Hexagonal Zr2AgAuZn2 from first principles

Zr2AgAuZn2 was derived from HfAgZn (P-6m2) by replacing Hf by Zr, then replacing 50% of the Ag by Au in an ordered pattern.

Our DFT code relaxed the cell in r2SCAN, with our DFT code's soft PAW datasets, plane waves to 500 eV, Gaussian smearing of 0.1 eV. A copy was also relaxed with the hybrid HSE06 (our DFT code), PBEsol (our DFT code) and the machine-learned potential PET-MAD-S 1.6.

Computing times, on virtual CPUs of a shared AMD EPYC server
Method | k-points | One run
r2SCAN (our DFT code) | 9×9×6 | 43 s on 1 CPU
PBEsol (our DFT code) | 9×9×6 | 28 s on 1 CPU
r2SCAN+rVV10 (VASP) | 9×9×6 | not given
HSE06 (our DFT code) | 7×7×5 | 64 s on 4 CPUs
HISS (our DFT code) | 7×7×5 | 68 s on 4 CPUs
PET-MAD-S 1.6 | n/a | under 1 s on 1 CPU
One run is the wall time to compute the 6-atom cell from scratch, at fixed geometry with those k-points, plus any analysis of its bands, orbitals and charges, which differs between methods.

HSE06 tends to make a metal's bands too wide and its moments too large, so a GGA is often nearer to measurement. The density of states is a broadened average over interpolated bands, and can be 20% or more from the value at the Fermi level itself.

Property | r2SCAN | HSE06 | PBEsol | PET-MAD-S 1.6
Formation energy (eV/atom) | −0.347 | −0.302 | −0.366 | −0.354
Volume per atom (Å³) | 17.70 | 17.84 | 17.21 | 17.89
Bulk modulus (GPa) | n/a | 114 | 127 | 104
Density of states at E_F (states/eV per atom) | 0.55 | 0.55 | 0.54 | n/a
Shear modulus (GPa) | n/a | n/a | 54 | 40
Debye temperature from elasticity (K) | n/a | n/a | 301 | 261
Highest phonon at Γ (cm⁻¹) | 225 | 234 | 229 | 214

It has no band gap in r2SCAN. It has none in HSE06 or HISS either.

At 0 K, r2SCAN finds no imaginary vibration at the zone centre.

The crystal is hexagonal (P-6m2). Its primitive cell in POSCAR format:
Zr2AgAuZn2
1.0
4.5506 0 0
-2.2753 3.941 0
0 0 5.922
Zn Au Ag Zr
2 1 1 2
Direct
0.6667 0.3333 0.25
0.6667 0.3333 0.75
0.3333 0.6667 0.25
0.3333 0.6667 0.75
0 0 0.0028
0 0 0.4972